Relaxed structures: NiSi

In NiSi, one Si atom in 16 was replaced by C, Sn or Bi. All runs used one cell of 32 atoms, in which the atoms and the lattice relaxed.

NiSi (P213), relaxed in SG4 (VASP):
{"group": "P2_13", "cell": {"a": 4.468}, "sites": [["Ni", "4a", 0.1489, 0.1489, 0.1489], ["Si", "4a", 0.1534, 0.3466, 0.6534]]}

NiSi (P213), relaxed in r2SCAN+SOC (our DFT code):
{"group": "P2_13", "cell": {"a": 4.464}, "sites": [["Ni", "4a", 0.1487, 0.1487, 0.1487], ["Si", "4a", 0.1531, 0.3469, 0.6531]]}

NiSi (P213), relaxed in HSE12 (our DFT code):
{"group": "P2_13", "cell": {"a": 4.451}, "sites": [["Ni", "4a", 0.1463, 0.1463, 0.1463], ["Si", "4a", 0.153, 0.347, 0.653]]}

C substituting for Si in NiSi (P213), 1 in 16, relaxed in r2SCAN (our DFT code) (doubtful: the result may have an error that comes from the set-up or the analysis):
{"group": "R3", "cell": {"a": 12.515, "c": 7.777}, "sites": [["C", "3a", 0, 0, 0.3507], ["Ni", "3a", 0, 0, 0.0939], ["Ni", "9b", 0.0018, 0.5013, 0.1025], ["Ni", "9b", 0.0164, 0.6343, 0.6336], ["Ni", "9b", 0.0165, 0.1392, 0.6421], ["Ni", "9b", 0.0367, 0.2191, 0.9703], ["Ni", "9b", 0.1858, 0.4698, 0.9673], ["Si", "9b", 0.0506, 0.8526, 0.2023], ["Si", "9b", 0.051, 0.3513, 0.1999], ["Si", "9b", 0.1336, 0.1147, 0.8631], ["Si", "9b", 0.1515, 0.6975, 0.1991], ["Si", "9b", 0.1672, 0.3357, 0.7382]]}

C substituting for Si in NiSi (P213), 1 in 16, relaxed in PBEsol (our DFT code) (doubtful: the result may have an error that comes from the set-up or the analysis):
{"group": "R3", "cell": {"a": 12.544, "c": 7.734}, "sites": [["C", "3a", 0, 0, 0.8627], ["Ni", "3a", 0, 0, 0.5997], ["Ni", "9b", 0.0004, 0.5003, 0.6017], ["Ni", "9b", 0.0166, 0.1376, 0.1381], ["Ni", "9b", 0.0173, 0.6349, 0.1331], ["Ni", "9b", 0.0362, 0.2185, 0.4701], ["Ni", "9b", 0.1861, 0.4712, 0.4679], ["Si", "9b", 0.0502, 0.852, 0.7023], ["Si", "9b", 0.0511, 0.3517, 0.6999], ["Si", "9b", 0.1331, 0.114, 0.3632], ["Si", "9b", 0.1508, 0.6967, 0.6975], ["Si", "9b", 0.1666, 0.3352, 0.2387]]}

C substituting for Si in NiSi (P213), 1 in 16, relaxed in SG4 (VASP):
{"group": "R3", "cell": {"a": 12.571, "c": 7.691}, "sites": [["C", "3a", 0, 0, 0.8758], ["Ni", "3a", 0, 0, 0.6054], ["Ni", "9b", 0.0165, 0.1357, 0.1332], ["Ni", "9b", 0.0181, 0.6351, 0.1328], ["Ni", "9b", 0.0356, 0.2176, 0.4697], ["Ni", "9b", 0.1668, 0.334, 0.935], ["Ni", "9b", 0.1853, 0.4709, 0.4676], ["Si", "9b", 0.0497, 0.8515, 0.7028], ["Si", "9b", 0.0511, 0.3519, 0.7], ["Si", "9b", 0.1322, 0.1132, 0.3632], ["Si", "9b", 0.1498, 0.6969, 0.697], ["Si", "9b", 0.1659, 0.3344, 0.2384]]}

C substituting for Si in NiSi (P213), 1 in 16, relaxed in r2SCAN+SOC (our DFT code) (doubtful: the result may have an error that comes from the set-up or the analysis):
{"group": "R3", "cell": {"a": 12.518, "c": 7.773}, "sites": [["C", "3a", 0, 0, 0.8513], ["Ni", "3a", 0, 0, 0.5942], ["Ni", "9b", 0.0018, 0.5013, 0.6024], ["Ni", "9b", 0.0165, 0.1391, 0.1418], ["Ni", "9b", 0.0165, 0.6344, 0.1337], ["Ni", "9b", 0.0366, 0.219, 0.4703], ["Ni", "9b", 0.1856, 0.4696, 0.4672], ["Si", "9b", 0.0505, 0.8525, 0.7024], ["Si", "9b", 0.051, 0.3514, 0.6999], ["Si", "9b", 0.1336, 0.1147, 0.3631], ["Si", "9b", 0.1515, 0.6976, 0.6991], ["Si", "9b", 0.1672, 0.3357, 0.2383]]}

C substituting for Si in NiSi (P213), 1 in 16, relaxed in HSE06 (our DFT code) (doubtful: the result may have an error that comes from the set-up or the analysis):
{"group": "R3", "cell": {"a": 12.485, "c": 7.796}, "sites": [["C", "3a", 0, 0, 0.3451], ["Ni", "3a", 0, 0, 0.0914], ["Ni", "9b", 0.0025, 0.5022, 0.1041], ["Ni", "9b", 0.0145, 0.6338, 0.6332], ["Ni", "9b", 0.0153, 0.1389, 0.6444], ["Ni", "9b", 0.0371, 0.2187, 0.9712], ["Ni", "9b", 0.1835, 0.4673, 0.9654], ["Si", "9b", 0.0503, 0.8544, 0.2039], ["Si", "9b", 0.0512, 0.3518, 0.1997], ["Si", "9b", 0.1342, 0.1156, 0.8635], ["Si", "9b", 0.1528, 0.6974, 0.1975], ["Si", "9b", 0.1676, 0.3354, 0.7382]]}

C substituting for Si in NiSi (P213), 1 in 16, relaxed in HSE12 (our DFT code) (doubtful: the result may have an error that comes from the set-up or the analysis):
{"group": "R3", "cell": {"a": 12.447, "c": 7.775}, "sites": [["C", "3a", 0, 0, 0.8447], ["Ni", "3a", 0, 0, 0.5909], ["Ni", "9b", 0.0026, 0.5024, 0.6044], ["Ni", "9b", 0.0143, 0.6337, 0.1334], ["Ni", "9b", 0.015, 0.1388, 0.1444], ["Ni", "9b", 0.037, 0.2185, 0.4715], ["Ni", "9b", 0.1831, 0.4668, 0.4649], ["Si", "9b", 0.0502, 0.8547, 0.7043], ["Si", "9b", 0.051, 0.3518, 0.6996], ["Si", "9b", 0.1342, 0.1157, 0.3634], ["Si", "9b", 0.1529, 0.6976, 0.6975], ["Si", "9b", 0.1676, 0.8324, 0.2381]]}

Sn substituting for Si in NiSi (P213), 1 in 16, relaxed in r2SCAN (our DFT code):
{"group": "R3", "cell": {"a": 12.702, "c": 7.865}, "sites": [["Ni", "3a", 0, 0, 0.5856], ["Ni", "9b", 0.0043, 0.5033, 0.6025], ["Ni", "9b", 0.0132, 0.6313, 0.1332], ["Ni", "9b", 0.0151, 0.1391, 0.148], ["Ni", "9b", 0.0323, 0.2152, 0.4659], ["Ni", "9b", 0.1761, 0.4554, 0.4589], ["Si", "9b", 0.0002, 0.5023, 0.9016], ["Si", "9b", 0.0514, 0.3532, 0.6966], ["Si", "9b", 0.0534, 0.852, 0.6916], ["Si", "9b", 0.1378, 0.1186, 0.3671], ["Si", "9b", 0.147, 0.7029, 0.7043], ["Sn", "3a", 0, 0, 0.9051]]}

Sn substituting for Si in NiSi (P213), 1 in 16, relaxed in PBEsol (our DFT code):
{"group": "R3", "cell": {"a": 12.705, "c": 7.869}, "sites": [["Ni", "3a", 0, 0, 0.0859], ["Ni", "9b", 0.004, 0.5031, 0.1016], ["Ni", "9b", 0.0137, 0.6314, 0.6332], ["Ni", "9b", 0.0153, 0.1394, 0.6483], ["Ni", "9b", 0.0323, 0.2152, 0.9664], ["Ni", "9b", 0.1761, 0.4555, 0.9591], ["Si", "9b", 0, 0.5022, 0.4019], ["Si", "9b", 0.0512, 0.3536, 0.1965], ["Si", "9b", 0.0532, 0.8524, 0.1921], ["Si", "9b", 0.1376, 0.1182, 0.8668], ["Si", "9b", 0.1466, 0.7023, 0.2035], ["Sn", "3a", 0, 0, 0.4059]]}

Sn substituting for Si in NiSi (P213), 1 in 16, relaxed in SG4 (VASP):
{"group": "R3", "cell": {"a": 12.711, "c": 7.864}, "sites": [["Ni", "3a", 0, 0, 0.5859], ["Ni", "9b", 0.0039, 0.503, 0.6019], ["Ni", "9b", 0.0135, 0.6315, 0.133], ["Ni", "9b", 0.0153, 0.1391, 0.1479], ["Ni", "9b", 0.0323, 0.2153, 0.4662], ["Ni", "9b", 0.1764, 0.4558, 0.4594], ["Si", "9b", 0.0001, 0.5022, 0.902], ["Si", "9b", 0.0512, 0.3534, 0.6967], ["Si", "9b", 0.0532, 0.8523, 0.6922], ["Si", "9b", 0.1376, 0.1183, 0.3668], ["Si", "9b", 0.1468, 0.7023, 0.7035], ["Sn", "3a", 0, 0, 0.9056]]}

Sn substituting for Si in NiSi (P213), 1 in 16, relaxed in r2SCAN+SOC (our DFT code):
{"group": "R3", "cell": {"a": 12.705, "c": 7.862}, "sites": [["Ni", "3a", 0, 0, 0.5855], ["Ni", "9b", 0.0043, 0.5032, 0.6025], ["Ni", "9b", 0.0133, 0.6314, 0.1331], ["Ni", "9b", 0.0151, 0.1391, 0.148], ["Ni", "9b", 0.0322, 0.2152, 0.4659], ["Ni", "9b", 0.1761, 0.4555, 0.459], ["Si", "9b", 0.0002, 0.5023, 0.9017], ["Si", "9b", 0.0513, 0.3532, 0.6967], ["Si", "9b", 0.0534, 0.852, 0.6916], ["Si", "9b", 0.1378, 0.1186, 0.3671], ["Si", "9b", 0.147, 0.7029, 0.7043], ["Sn", "3a", 0, 0, 0.905]]}

Sn substituting for Si in NiSi (P213), 1 in 16, relaxed in HSE06 (our DFT code):
{"group": "R3", "cell": {"a": 12.702, "c": 7.861}, "sites": [["Ni", "3a", 0, 0, 0.5861], ["Ni", "9b", 0.0042, 0.504, 0.6059], ["Ni", "9b", 0.0119, 0.6307, 0.1326], ["Ni", "9b", 0.0125, 0.1381, 0.1467], ["Ni", "9b", 0.0337, 0.2147, 0.4653], ["Ni", "9b", 0.1742, 0.4553, 0.4581], ["Si", "9b", 0.0005, 0.502, 0.9022], ["Si", "9b", 0.0509, 0.3534, 0.6958], ["Si", "9b", 0.053, 0.8519, 0.6919], ["Si", "9b", 0.1376, 0.1183, 0.367], ["Si", "9b", 0.1465, 0.7029, 0.7042], ["Sn", "3a", 0, 0, 0.9047]]}

Sn substituting for Si in NiSi (P213), 1 in 16, relaxed in HSE12 (our DFT code):
{"group": "R3", "cell": {"a": 12.671, "c": 7.832}, "sites": [["Ni", "3a", 0, 0, 0.5862], ["Ni", "9b", 0.0041, 0.5041, 0.6065], ["Ni", "9b", 0.0117, 0.6308, 0.1324], ["Ni", "9b", 0.0121, 0.138, 0.1462], ["Ni", "9b", 0.0338, 0.2147, 0.4651], ["Ni", "9b", 0.1742, 0.4554, 0.4583], ["Si", "9b", 0.0005, 0.5019, 0.9023], ["Si", "9b", 0.0507, 0.3531, 0.6957], ["Si", "9b", 0.0529, 0.8517, 0.692], ["Si", "9b", 0.1375, 0.1183, 0.367], ["Si", "9b", 0.1465, 0.703, 0.7043], ["Sn", "3a", 0, 0, 0.9045]]}

Bi substituting for Si in NiSi (P213), 1 in 16, relaxed in r2SCAN (our DFT code):
{"group": "R3", "cell": {"a": 12.283, "c": 8.786}, "sites": [["Bi", "3a", 0, 0, 0.9039], ["Ni", "3a", 0, 0, 0.5652], ["Ni", "9b", 0.0172, 0.1372, 0.1677], ["Ni", "9b", 0.0207, 0.508, 0.621], ["Ni", "9b", 0.0387, 0.2175, 0.4504], ["Ni", "9b", 0.0619, 0.7238, 0.5109], ["Ni", "9b", 0.1592, 0.4574, 0.4061], ["Si", "9b", 0.0405, 0.8475, 0.6859], ["Si", "9b", 0.0949, 0.3727, 0.6508], ["Si", "9b", 0.134, 0.6993, 0.7575], ["Si", "9b", 0.1452, 0.1211, 0.368], ["Si", "9b", 0.1657, 0.8281, 0.2254]]}

Bi substituting for Si in NiSi (P213), 1 in 16, relaxed in PBEsol (our DFT code):
{"group": "R3", "cell": {"a": 12.29, "c": 8.721}, "sites": [["Bi", "3a", 0, 0, 0.9064], ["Ni", "3a", 0, 0, 0.5661], ["Ni", "9b", 0.0158, 0.1358, 0.1684], ["Ni", "9b", 0.0186, 0.5086, 0.6166], ["Ni", "9b", 0.0372, 0.2187, 0.4514], ["Ni", "9b", 0.0579, 0.7232, 0.5062], ["Ni", "9b", 0.1606, 0.4576, 0.4098], ["Si", "9b", 0.0413, 0.8483, 0.6871], ["Si", "9b", 0.0884, 0.3718, 0.6556], ["Si", "9b", 0.1354, 0.6988, 0.7508], ["Si", "9b", 0.1453, 0.1223, 0.37], ["Si", "9b", 0.166, 0.8302, 0.2267]]}

Bi substituting for Si in NiSi (P213), 1 in 16, relaxed in SG4 (VASP):
{"group": "R3", "cell": {"a": 12.325, "c": 8.647}, "sites": [["Bi", "3a", 0, 0, 0.9057], ["Ni", "3a", 0, 0, 0.5671], ["Ni", "9b", 0.0156, 0.1358, 0.1684], ["Ni", "9b", 0.0176, 0.5083, 0.614], ["Ni", "9b", 0.0361, 0.219, 0.453], ["Ni", "9b", 0.0559, 0.7226, 0.5011], ["Ni", "9b", 0.1624, 0.4573, 0.413], ["Si", "9b", 0.0437, 0.8493, 0.6863], ["Si", "9b", 0.0838, 0.37, 0.661], ["Si", "9b", 0.137, 0.699, 0.7467], ["Si", "9b", 0.1451, 0.1227, 0.3707], ["Si", "9b", 0.1642, 0.829, 0.2282]]}

Bi substituting for Si in NiSi (P213), 1 in 16, relaxed in r2SCAN+SOC (our DFT code):
{"group": "R3", "cell": {"a": 12.287, "c": 8.787}, "sites": [["Bi", "3a", 0, 0, 0.4038], ["Ni", "3a", 0, 0, 0.065], ["Ni", "9b", 0.0173, 0.1374, 0.6677], ["Ni", "9b", 0.0198, 0.5077, 0.1217], ["Ni", "9b", 0.039, 0.2176, 0.9508], ["Ni", "9b", 0.062, 0.7236, 0.0105], ["Ni", "9b", 0.1592, 0.4574, 0.9062], ["Si", "9b", 0.0405, 0.8475, 0.1855], ["Si", "9b", 0.0947, 0.3728, 0.1508], ["Si", "9b", 0.1341, 0.6994, 0.2572], ["Si", "9b", 0.145, 0.1209, 0.8678], ["Si", "9b", 0.1656, 0.8281, 0.7257]]}

Bi substituting for Si in NiSi (P213), 1 in 16, relaxed in HSE06 (our DFT code):
{"group": "R3", "cell": {"a": 12.291, "c": 8.747}, "sites": [["Bi", "3a", 0, 0, 0.4], ["Ni", "3a", 0, 0, 0.0664], ["Ni", "9b", 0.0166, 0.1373, 0.6688], ["Ni", "9b", 0.0195, 0.5086, 0.1226], ["Ni", "9b", 0.0391, 0.2174, 0.9527], ["Ni", "9b", 0.0584, 0.7227, 0.0061], ["Ni", "9b", 0.1591, 0.4576, 0.9062], ["Si", "9b", 0.0413, 0.8472, 0.1856], ["Si", "9b", 0.0924, 0.3732, 0.1518], ["Si", "9b", 0.1357, 0.6996, 0.2556], ["Si", "9b", 0.1442, 0.1203, 0.869], ["Si", "9b", 0.1675, 0.8312, 0.7262]]}

Bi substituting for Si in NiSi (P213), 1 in 16, relaxed in HSE12 (our DFT code):
{"group": "R3", "cell": {"a": 12.263, "c": 8.72}, "sites": [["Bi", "3a", 0, 0, 0.8982], ["Ni", "3a", 0, 0, 0.5668], ["Ni", "9b", 0.0166, 0.1376, 0.1691], ["Ni", "9b", 0.0196, 0.5085, 0.6227], ["Ni", "9b", 0.039, 0.2172, 0.4533], ["Ni", "9b", 0.0587, 0.7229, 0.5052], ["Ni", "9b", 0.159, 0.4577, 0.4059], ["Si", "9b", 0.0417, 0.847, 0.6854], ["Si", "9b", 0.0927, 0.3732, 0.6518], ["Si", "9b", 0.1357, 0.6994, 0.7562], ["Si", "9b", 0.1438, 0.12, 0.369], ["Si", "9b", 0.1677, 0.8313, 0.2262]]}
